Crystal record: Dy2Co17B3 (R-3m)

The starting structure is that of Y2Fe17C3 (R-3m), with Y replaced by Dy, Fe replaced by Co, and C replaced by B.

VASP relaxed the atoms and the lattice in PBE, with PBE PAW potentials (B, Co, Dy_3), a 520 eV cutoff, Gaussian smearing of 0.1 eV and 4×4×4 k-points along the computed cell's own vectors. The spins are collinear and spin–orbit coupling is left out, so no moment has an orbital part. An atom's moment is the part within a sphere round it, so the atoms' moments needn't add up to the cell's. In a test, such moments on V to Ni lay typically 0.2 to 0.4 μB from measured ordered moments.

Computing times, on virtual CPUs of a shared server
Method | k-points | Work | Runs | Total CPU time
PBE (VASP) | 4×4×4 | 1 cell of 22 atoms, relaxed | 2 | 40 min
A total includes any relaxation, mostly from another method's geometry, and further runs for band edges, spin states, other properties or references, whose cells and meshes can differ.

The 4f electrons of Dy are frozen in the core, as in Dy³⁺, so no computed moment includes theirs. By Hund's rules the free ion has 10 μB, from spin and orbit together, and a crystal's field can lower that. The PBE formation energy is against the pure elements, each relaxed by the same method, and has no fitted corrections. In a test on known compounds, such values lay typically 0.05 eV per atom from measured enthalpies, and over 0.18 in one case of ten. It doesn't show whether the crystal is stable against other compounds.

Property | Method and value
Net spin moment of the 22-atom cell, without the 4f electrons of Dy | PBE gives 21.25 μB
Formation energy | PBE gives −0.079 eV/atom
Volume | PBE gives 11.86 Å³ per atom

In PBE the state given has parallel spins, and no gap or one of under 0.1 eV. Its spins started with sizes of 2.5 μB on Co. The crystal was relaxed from a start with parallel spins. No other order was tried, so the true one is left open. The relaxation kept the symmetry of the atoms and their starting spins. Any distortions of under 0.02 Å were then averaged out.

The crystal is trigonal, R-3m (No. 166, hexagonal axes), with a = 8.589 Å, c = 12.250 Å. These and the sites are of the conventional cell, and the computed one has 22 atoms.

Element | Site | Position | Spin moment in PBE, without the 4f electrons of Dy (μB)
B | 9e | 0, 1/2, 0 | −0.09
Co | 9d | 0, 1/2, 1/2 | 1.69
Co | 18f | 0, 0.2770, 0 | 1.22
Co | 18h | 0.1622, 0.3243, 0.1788 | 1.12
Co | 6c | 0, 0, 0.0957 | 1.67
Dy | 6c | 0, 0, 0.3452 | −0.24